Relaxed structures: V2Ni

In V2Ni, every Ni atom was replaced by Fe, Co or Pt. Each began in the structure of V2Ni, and the atoms and the lattice relaxed within its symmetry.

V2Ni (Fmmm), relaxed in r2SCAN+rVV10:
{"group": "Fmmm", "cell": {"a": 3.229, "b": 3.829, "c": 11.679}, "sites": [["Ni", "4a", 0, 0, 0], ["V", "8i", 0, 0, 0.3386]]}

V2Ni (Fmmm), relaxed in HISS:
{"group": "Fmmm", "cell": {"a": 3.21, "b": 3.786, "c": 11.691}, "sites": [["Ni", "4a", 0, 0, 0], ["V", "8i", 0, 0, 0.3377]]}

V2Fe (Fmmm), spin-polarized, relaxed in r2SCAN (doubtful):
{"group": "Fmmm", "cell": {"a": 2.963, "b": 4.144, "c": 12.233}, "sites": [["Fe", "4a", 0, 0, 0], ["V", "8i", 0, 0, 0.3359]]}

V2Fe (Fmmm), spin-polarized, relaxed in PBEsol:
{"group": "Fmmm", "cell": {"a": 2.923, "b": 4.072, "c": 12.015}, "sites": [["Fe", "4a", 0, 0, 0], ["V", "8i", 0, 0, 0.3381]]}

V2Fe (Fmmm), spin-polarized, relaxed in r2SCAN+rVV10 (doubtful):
{"group": "Fmmm", "cell": {"a": 2.954, "b": 4.132, "c": 12.19}, "sites": [["Fe", "4a", 0, 0, 0], ["V", "8i", 0, 0, 0.3361]]}

V2Co (Fmmm), relaxed in PBEsol:
{"group": "Fmmm", "cell": {"a": 3.059, "b": 4.0, "c": 11.594}, "sites": [["Co", "4a", 0, 0, 0], ["V", "8i", 0, 0, 0.3397]]}

V2Co (Fmmm), relaxed in r2SCAN+rVV10:
{"group": "Fmmm", "cell": {"a": 3.142, "b": 3.989, "c": 11.437}, "sites": [["Co", "4a", 0, 0, 0], ["V", "8i", 0, 0, 0.341]]}

V2Pt (Fmmm), relaxed in r2SCAN+rVV10:
{"group": "Fmmm", "cell": {"a": 3.642, "b": 3.848, "c": 11.843}, "sites": [["Pt", "4a", 0, 0, 0], ["V", "8i", 0, 0, 0.3339]]}

V2Pt (Fmmm), held on the lattice of V2Ni, relaxed in r2SCAN:
{"group": "Fmmm", "cell": {"a": 3.238, "b": 3.84, "c": 11.708}, "sites": [["Pt", "4a", 0, 0, 0], ["V", "8i", 0, 0, 0.331]]}

V2Pt (Fmmm), held on the lattice of V2Ni, relaxed in PBEsol:
{"group": "Fmmm", "cell": {"a": 3.204, "b": 3.826, "c": 11.68}, "sites": [["Pt", "4a", 0, 0, 0], ["V", "8i", 0, 0, 0.3307]]}

V2Pt (Fmmm), held on the lattice of V2Ni, relaxed in r2SCAN+rVV10:
{"group": "Fmmm", "cell": {"a": 3.228, "b": 3.829, "c": 11.679}, "sites": [["Pt", "4a", 0, 0, 0], ["V", "8i", 0, 0, 0.331]]}

V2Pt (Fmmm), held on the lattice of V2Ni, relaxed in HSE06:
{"group": "Fmmm", "cell": {"a": 3.218, "b": 3.813, "c": 11.719}, "sites": [["Pt", "4a", 0, 0, 0], ["V", "8i", 0, 0, 0.3312]]}

V2Pt (Fmmm), held on the lattice of V2Ni, relaxed in HISS:
{"group": "Fmmm", "cell": {"a": 3.209, "b": 3.786, "c": 11.693}, "sites": [["Pt", "4a", 0, 0, 0], ["V", "8i", 0, 0, 0.3316]]}
